Computed properties of GeSi5C5Sn (R3)

The starting structure is that of SiC (P6_3mc), with 1/6 of the C replaced by Ge and 1/6 of the Si replaced by Sn in one ordered arrangement.

PBE: plane-wave DFT (VASP), gave the structure
HSE06@PBE: hybrid DFT (GPAW), at the PBE geometry
PET-OMAD-S: machine-learned potential, relaxed for itself

Computing times, on virtual CPUs of a shared server
Method | k-points | One run
PBE (VASP) | 5×5×5 | not given
MS2 (VASP) | 5×5×5 | not given
HSE06@PBE (GPAW) | 3×3×3 | 1.7 min on 2 CPUs
PET-OMAD-S | n/a | under 1 s on 1 CPU
One run is the wall time to compute the 12-atom cell from scratch, at fixed geometry with those k-points, plus any analysis of its bands, orbitals and charges, which differs between methods.

The formation energy's elemental references include diamond-cubic C. The hardness isn't simulated, but is estimated as 0.151 times the shear modulus, by Teter's empirical rule. In tests on known covalent crystals, that was typically within 20% of the measured hardness, and at times 50% off. It leaves out the hardening of real samples by alloying, dopants and other defects.

Trigonal, R3 (No. 146, hexagonal axes), with a = 5.728 Å, c = 16.314 Å
C 9b (0.3374, 0.0464, 0.2889), 3a (0, 0, 0.1248), 3a (0, 0, 0.7978)
Si 9b (0.3350, 0.0516, 0.1708), 3a (0, 0, 0.3228), 3a (0, 0, 0.0010)
Ge 3a (0, 0, 0.4627)
Sn 3a (0, 0, 0.6618)

Sn has 4 C at 2.22 to 2.26 Å.

Property | PBE | HSE06@PBE | PET-OMAD-S
Band gap (eV) | 1.60 | 2.40 | n/a
Formation energy (eV/atom) | 0.097 | n/a | 0.077
Volume per atom (Å³) | 12.88 | n/a | 12.60
Mean static permittivity | 12.8 | n/a | n/a
Bulk modulus (GPa) | 158 | n/a | 167
Vickers hardness estimate (GPa) | 19.0 | n/a | 17.3

In PBE the gap is indirect. The tight-binding model GFN1-xTB has no result, as it failed a test of convergence.

At 0 K, PBE finds no imaginary vibration at the zone centre. In PBE it is unstable against its elements.